Relaxed structures: PdCoO2

In PdCoO2, one Co atom in 7 was replaced by B, Rh or Hf. All runs used one cell of 28 atoms, in which the atoms and the lattice relaxed.

B substituting for Co in PdCoO2 (R-3m), 1 in 7, relaxed in r2SCAN:
{"group": "R3", "cell": {"a": 7.415, "c": 17.905}, "sites": [["B", "3a", 0, 0, 0.0462], ["Co", "9b", 0.0558, 0.8141, 0.6636], ["Co", "9b", 0.1371, 0.4259, 0.9973], ["O", "3a", 0, 0, 0.3872], ["O", "3a", 0, 0, 0.6117], ["O", "9b", 0.0413, 0.8334, 0.0526], ["O", "9b", 0.0441, 0.8058, 0.2791], ["O", "9b", 0.1332, 0.4185, 0.608], ["O", "9b", 0.147, 0.4286, 0.3858], ["Pd", "3a", 0, 0, 0.4986], ["Pd", "9b", 0.0454, 0.809, 0.1681], ["Pd", "9b", 0.1371, 0.4212, 0.4988]]}

B substituting for Co in PdCoO2 (R-3m), 1 in 7, relaxed in PBEsol:
{"group": "R3", "cell": {"a": 7.383, "c": 17.789}, "sites": [["B", "3a", 0, 0, 0.9515], ["Co", "9b", 0.0446, 0.241, 0.6696], ["Co", "9b", 0.1475, 0.7228, 0.0033], ["O", "3a", 0, 0, 0.3887], ["O", "3a", 0, 0, 0.6131], ["O", "9b", 0.0476, 0.2459, 0.0587], ["O", "9b", 0.052, 0.238, 0.2808], ["O", "9b", 0.1388, 0.7104, 0.3876], ["O", "9b", 0.165, 0.7083, 0.6137], ["Pd", "3a", 0, 0, 0.5016], ["Pd", "9b", 0.0492, 0.2454, 0.168], ["Pd", "9b", 0.1425, 0.7123, 0.4986]]}

B substituting for Co in PdCoO2 (R-3m), 1 in 7, relaxed in r2SCAN+rVV10:
{"group": "R3", "cell": {"a": 7.381, "c": 17.864}, "sites": [["B", "3a", 0, 0, 0.0456], ["Co", "9b", 0.0555, 0.8136, 0.6637], ["Co", "9b", 0.1374, 0.4256, 0.9974], ["O", "3a", 0, 0, 0.3873], ["O", "3a", 0, 0, 0.6116], ["O", "9b", 0.0415, 0.8328, 0.0527], ["O", "9b", 0.0444, 0.8061, 0.2789], ["O", "9b", 0.1346, 0.4203, 0.6081], ["O", "9b", 0.1468, 0.4285, 0.386], ["Pd", "3a", 0, 0, 0.4987], ["Pd", "9b", 0.0458, 0.809, 0.168], ["Pd", "9b", 0.1376, 0.422, 0.4989]]}

B substituting for Co in PdCoO2 (R-3m), 1 in 7, relaxed in HSE06:
{"group": "R3", "cell": {"a": 7.427, "c": 17.745}, "sites": [["B", "3a", 0, 0, 0.0443], ["Co", "9b", 0.0553, 0.8141, 0.6628], ["Co", "9b", 0.1371, 0.4262, 0.9965], ["O", "3a", 0, 0, 0.3864], ["O", "3a", 0, 0, 0.6109], ["O", "9b", 0.0413, 0.8338, 0.0517], ["O", "9b", 0.0444, 0.8063, 0.2779], ["O", "9b", 0.1309, 0.4156, 0.6069], ["O", "9b", 0.1468, 0.4285, 0.3847], ["Pd", "3a", 0, 0, 0.4978], ["Pd", "9b", 0.0453, 0.8098, 0.1667], ["Pd", "9b", 0.1376, 0.4213, 0.4977]]}

Rh substituting for Co in PdCoO2 (R-3m), 1 in 7, relaxed in r2SCAN:
{"group": "R-3", "cell": {"a": 7.555, "c": 17.803}, "sites": [["Co", "18f", 0.0447, 0.2341, 0.6666], ["O", "6c", 0, 0, 0.3875], ["O", "18f", 0.047, 0.2374, 0.2796], ["O", "18f", 0.0499, 0.2509, 0.0552], ["Pd", "3b", 0, 0, 0.5], ["Pd", "18f", 0.0475, 0.2412, 0.1672], ["Rh", "3a", 0, 0, 0]]}

Rh substituting for Co in PdCoO2 (R-3m), 1 in 7, relaxed in PBEsol:
{"group": "R-3", "cell": {"a": 7.522, "c": 17.681}, "sites": [["Co", "18f", 0.0448, 0.234, 0.6665], ["O", "6c", 0, 0, 0.3876], ["O", "18f", 0.0472, 0.2375, 0.2796], ["O", "18f", 0.0497, 0.2505, 0.0553], ["Pd", "3b", 0, 0, 0.5], ["Pd", "18f", 0.0476, 0.2412, 0.1674], ["Rh", "3a", 0, 0, 0]]}

Rh substituting for Co in PdCoO2 (R-3m), 1 in 7, relaxed in r2SCAN+rVV10:
{"group": "R-3", "cell": {"a": 7.522, "c": 17.771}, "sites": [["Co", "18f", 0.0447, 0.234, 0.6665], ["O", "6c", 0, 0, 0.3877], ["O", "18f", 0.047, 0.2374, 0.2795], ["O", "18f", 0.05, 0.2511, 0.0554], ["Pd", "3b", 0, 0, 0.5], ["Pd", "18f", 0.0475, 0.2411, 0.1673], ["Rh", "3a", 0, 0, 0]]}

Rh substituting for Co in PdCoO2 (R-3m), 1 in 7, relaxed in HSE06:
{"group": "R-3", "cell": {"a": 7.56, "c": 17.651}, "sites": [["Co", "18f", 0.0448, 0.8105, 0.6666], ["O", "6c", 0, 0, 0.3874], ["O", "18f", 0.0469, 0.8095, 0.2796], ["O", "18f", 0.05, 0.7993, 0.055], ["Pd", "3b", 0, 0, 0.5], ["Pd", "18f", 0.0476, 0.8062, 0.1671], ["Rh", "3a", 0, 0, 0]]}

Hf substituting for Co in PdCoO2 (R-3m), 1 in 7, relaxed in r2SCAN:
{"group": "R-3", "cell": {"a": 7.59, "c": 18.017}, "sites": [["Co", "18f", 0.0433, 0.2321, 0.6663], ["Hf", "3a", 0, 0, 0], ["O", "6c", 0, 0, 0.3875], ["O", "18f", 0.0468, 0.2366, 0.2805], ["O", "18f", 0.0506, 0.2558, 0.0573], ["Pd", "3b", 0, 0, 0.5], ["Pd", "18f", 0.0479, 0.2435, 0.1692]]}

Hf substituting for Co in PdCoO2 (R-3m), 1 in 7, relaxed in PBEsol:
{"group": "R-3", "cell": {"a": 7.54, "c": 17.92}, "sites": [["Co", "18f", 0.044, 0.8111, 0.6662], ["Hf", "3a", 0, 0, 0], ["O", "6c", 0, 0, 0.3879], ["O", "18f", 0.0469, 0.8103, 0.2804], ["O", "18f", 0.0506, 0.7938, 0.0583], ["Pd", "3b", 0, 0, 0.5], ["Pd", "18f", 0.048, 0.8042, 0.1695]]}

Hf substituting for Co in PdCoO2 (R-3m), 1 in 7, relaxed in r2SCAN+rVV10:
{"group": "R-3", "cell": {"a": 7.555, "c": 17.986}, "sites": [["Co", "18f", 0.0434, 0.8112, 0.6663], ["Hf", "3a", 0, 0, 0], ["O", "6c", 0, 0, 0.3877], ["O", "18f", 0.0467, 0.8102, 0.2804], ["O", "18f", 0.0507, 0.7945, 0.0576], ["Pd", "3b", 0, 0, 0.5], ["Pd", "18f", 0.0479, 0.8045, 0.1692]]}

Hf substituting for Co in PdCoO2 (R-3m), 1 in 7, relaxed in HSE06:
{"group": "R-3", "cell": {"a": 7.613, "c": 17.839}, "sites": [["Co", "18f", 0.0427, 0.2313, 0.6664], ["Hf", "3a", 0, 0, 0], ["O", "6c", 0, 0, 0.3872], ["O", "18f", 0.0466, 0.2365, 0.2806], ["O", "18f", 0.0509, 0.2567, 0.0565], ["Pd", "3b", 0, 0, 0.5], ["Pd", "18f", 0.0481, 0.2436, 0.1686]]}
